Relaxed structures: MnCu2TeO6

In MnCu2TeO6, every Te atom was replaced by S or Se. Each began in the structure of MnCu2TeO6, and the atoms and the lattice relaxed within its symmetry.

MnCu2TeO6 (R3), spin-polarized, relaxed in PBEsol (GPAW):
{"group": "R3", "cell": {"a": 5.169, "c": 13.351}, "sites": [["Cu", "3a", 0, 0, 0.0338], ["Cu", "3a", 0, 0, 0.5459], ["Mn", "3a", 0, 0, 0.8047], ["O", "9b", 0.0015, 0.6261, 0.0601], ["O", "9b", 0.0104, 0.381, 0.5599], ["Te", "3a", 0, 0, 0.3063]]}

MnCu2SeO6 (R3), held on the lattice of MnCu2TeO6, spin-polarized, relaxed in PBEsol (GPAW):
{"group": "R3", "cell": {"a": 5.169, "c": 13.351}, "sites": [["Cu", "3a", 0, 0, 0.5007], ["Cu", "3a", 0, 0, 0.9822], ["Mn", "3a", 0, 0, 0.1989], ["O", "9b", 0.0165, 0.6497, 0.9215], ["O", "9b", 0.0372, 0.341, 0.7639], ["Se", "3a", 0, 0, 0.7111]]}
